Hf2AuCu (P4/mmm)

Hf2AuCu was built from Hf2PdCu (P4/mmm) by replacing Pd by Au.

Method
Structure relaxed by r2SCAN in our DFT code. Relaxed separately: PBEsol (our DFT code).

Computing times, on virtual CPUs of a shared AMD EPYC server
Method | k-points | One run
r2SCAN (our DFT code) | 11×11×6 | 44 s on 1 CPU
r2SCAN (VASP) | 11×11×6 | not given
PBEsol (our DFT code) | 11×11×6 | 25 s on 1 CPU
rMS-RPBEl (VASP) | 11×11×6 | not given
LAK (VASP) | 11×11×6 | not given
HSE06 (our DFT code) | 9×9×5 | 44 s on 4 CPUs
One run is the wall time to compute the 4-atom cell from scratch, at fixed geometry with those k-points, plus any analysis of its bands, orbitals and charges, which differs between methods.

The plasma energy is the unscreened one, from the bands' slopes on the Fermi surface, which was sampled on a fine grid of its own, and not on the k-mesh. It is not the plasmon's energy, which is shifted by transitions between bands. Among metals that have been measured, Drude fits to optical data mostly come within 10% of such values for simple and noble metals. They are up to about 40% lower for transition metals and their compounds, and lower still for strongly correlated ones. The mean over directions is a root mean square. Spin-orbit coupling can matter with Au and Hf: in tests on metals with 5d elements, it lowered the plasma energy by 5% typically and 17% at most. The product ρλ of resistivity and mean free path follows from the Fermi surface alone, which was sampled on a fine grid of its own, and not on the k-mesh. It assumes one mean free path λ for all electrons, and gives neither ρ nor λ by itself. The smaller it is, the less resistivity a thin film's or wire's surfaces add. As a guide to real films it is rough: among metals that have been measured, fits to resistivity against thickness match it for some, and are larger for most, at times tenfold. The mean over directions is a harmonic one. Spin-orbit coupling can matter with Au and Hf: in tests on W and Pt, it raised ρλ by 10 to 25%.

Structure
The crystal is tetragonal (P4/mmm). Its primitive cell in POSCAR format:
Hf2AuCu
1.0
3.2636 0 0
0 3.2636 0
0 0 6.7636
Cu Au Hf
1 1 2
Direct
0.5 0.5 0.5
0.5 0.5 0
0 0 0.2663
0 0 0.7337

Properties
Property | r2SCAN | PBEsol
Formation energy (eV/atom) | −0.265 | −0.279
Volume per atom (Å³) | 18.01 | 17.63
Drude plasma energy (mean over directions), in eV | 4.18 | 4.19
Resistivity times mean free path, ρλ (mean over directions), in 10⁻¹⁶ Ω m² | 10.7 | 9.9

It has no band gap in r2SCAN, and the states at the Fermi level are mainly Hf d. It has none in HSE06 either.

Stability
At 0 K, PBEsol finds an imaginary vibration in a supercell of 128 atoms, which may only come from too few k-points.